Computed properties of ZrCoSb2 (P-3m1)

ZrCoSb2 was derived from ScCoSb2 (P-3m1) by replacing Sc by Zr.

Method
We optimised the atoms and lattice with plane-wave r2SCAN in our DFT code, keeping the symmetry. For comparison we relaxed it with the hybrid HSE06 (our DFT code).

Computing times, on virtual CPUs of a shared AMD EPYC server
Method | k-points | One run
r2SCAN (our DFT code) | 10×10×6 | 31 s on 1 CPU
r2SCAN+SOC (VASP) | 10×10×6 | not given
r2SCAN+rVV10 (our DFT code) | 10×10×6 | 16 s on 1 CPU
HSE06 (our DFT code) | 8×8×5 | 43 s on 2 CPUs
PBEsol+DMFT (w2dynamics) | 14×14×8 | not given
One run is the wall time to compute the 4-atom cell from scratch, at fixed geometry with those k-points, plus any analysis of its bands, orbitals and charges, which differs between methods. DMFT's k-points and times are for primitive cells, which can have fewer atoms, and one run covers its bands and all the iterations of its loop.

The properties listed below are for a state with no moment on Co. The plasma energy is the unscreened one, from the bands' slopes on the Fermi surface, which was sampled on a fine grid of its own, and not on the k-mesh. It is not the plasmon's energy, which is shifted by transitions between bands. Among metals that have been measured, Drude fits to optical data mostly come within 10% of such values for simple and noble metals. They are up to about 40% lower for transition metals and their compounds, and lower still for strongly correlated ones. The mean over directions is a root mean square. The resistivity is only the part that phonons cause in a perfect, ordered crystal, by the Boltzmann equation with harmonic phonons and no thermal expansion. In tests, half of 74 compounds measured 1.1 to 2 times r2SCAN's value, or 1.2 to 2.1 times PBEsol's, in part from their defects. A quarter measured more, carbides often several times as much, and a few about a third less than was computed. The mean over directions is the inverse of the mean conductivity, and is near a polycrystal's value. HSE06 tends to make a metal's bands too wide and its moments too large, so a GGA is often nearer to measurement.

Structure
The crystal is trigonal (P-3m1). Its primitive cell in POSCAR format:
ZrCoSb2
1.0
3.9096 0 0
-1.9548 3.3858 0
0 0 6.2015
Zr Co Sb
1 1 2
Direct
0 0 0
0 0 0.5
0.3333 0.6667 0.3046
0.6667 0.3333 0.6954

Properties
Formation energy (eV/atom): r2SCAN gives −0.404, HSE06 gives −0.393
Volume per atom (Å³): r2SCAN gives 20.52, HSE06 gives 20.26
Resistivity from phonons at 300 K (mean over directions), in μΩ cm: r2SCAN gives 40.0
Drude plasma energy (mean over directions), in eV: r2SCAN gives 3.81

It has no band gap in r2SCAN, and the states at the Fermi level are mainly Zr d and Co d. It has none in HSE06 either. N12 in the program VASP disagrees on the formation energy, giving −0.573 eV/atom. PBEsol in our DFT code disagrees on the resistivity from phonons at 300 K (mean over directions), giving 29.5 μΩ cm. Dynamical mean-field theory (PBEsol+DMFT in w2dynamics; U = 7.3 eV and J = 0.88 eV on Co d; a static U of 2 eV on Sb p) describes the paramagnet at 600 K. Such results depend on U and J, and some true Mott insulators stay metals. The paramagnet is a Fermi liquid. It has a mass enhancement of 1.2 and no large unscreened d moment.

Stability
At 0 K, r2SCAN finds no imaginary vibration in a supercell of 128 atoms.